Relaxed structures: Pd3In2PCl

Hydrostatic pressure was applied to Pd3In2PCl. The atoms and the lattice relaxed at each pressure.

Pd3In2PCl (R3m), at 2.5 GPa, relaxed in PBEsol (VASP):
{"group": "R3m", "cell": {"a": 5.651, "c": 13.729}, "sites": [["Cl", "3a", 0, 0, 0.7032], ["In", "3a", 0, 0, 0.0038], ["In", "3a", 0, 0, 0.4856], ["P", "3a", 0, 0, 0.2874], ["Pd", "9b", 0.1667, 0.3334, 0.84]]}

Pd3In2PCl (R3m), at 5 GPa, relaxed in PBEsol (VASP):
{"group": "R3m", "cell": {"a": 5.6, "c": 13.645}, "sites": [["Cl", "3a", 0, 0, 0.7017], ["In", "3a", 0, 0, 0.004], ["In", "3a", 0, 0, 0.4861], ["P", "3a", 0, 0, 0.2888], ["Pd", "9b", 0.0002, 0.5001, 0.5065]]}

Pd3In2PCl (R3m), at 7.5 GPa, relaxed in PBEsol (VASP):
{"group": "R3m", "cell": {"a": 5.556, "c": 13.569}, "sites": [["Cl", "3a", 0, 0, 0.7004], ["In", "3a", 0, 0, 0.0041], ["In", "3a", 0, 0, 0.4865], ["P", "3a", 0, 0, 0.29], ["Pd", "9b", 0.0004, 0.5002, 0.5063]]}
